Relaxed structures: ScZrCo4

One point defect at a time was put into ScZrCo4: Co vacancy; Sc-on-Co antisite. The perfect cell has 24 atoms. Its lattice was held, and the atoms relaxed.

A neutral Co vacancy in ScZrCo4 (F-43m), 24-atom cell, relaxed in PBEsol (VASP):
{"group": "R3m", "cell": {"a": 9.568, "c": 11.719}, "sites": [["Co", "9b", 0.0817, 0.1635, 0.545], ["Co", "9b", 0.1643, 0.0822, 0.2067], ["Co", "9b", 0.1672, 0.3344, 0.709], ["Co", "18c", 0.0006, 0.2512, 0.8746], ["Sc", "3a", 0, 0, 0.7515], ["Sc", "9b", 0.1674, 0.3348, 0.083], ["Zr", "3a", 0, 0, 0.9978], ["Zr", "9b", 0.0006, 0.5003, 0.9989]]}

A neutral Sc-on-Co antisite in ScZrCo4 (F-43m), 24-atom cell, relaxed in PBEsol (VASP):
{"group": "R3m", "cell": {"a": 9.568, "c": 11.719}, "sites": [["Co", "9b", 0.0859, 0.1719, 0.5469], ["Co", "9b", 0.1678, 0.3355, 0.7088], ["Co", "9b", 0.1725, 0.0863, 0.2052], ["Co", "18c", 0.0006, 0.2501, 0.8743], ["Sc", "3a", 0, 0, 0.3757], ["Sc", "3a", 0, 0, 0.7542], ["Sc", "9b", 0.0108, 0.5054, 0.7496], ["Zr", "3a", 0, 0, 0.9973], ["Zr", "9b", 0.1731, 0.3463, 0.3319]]}
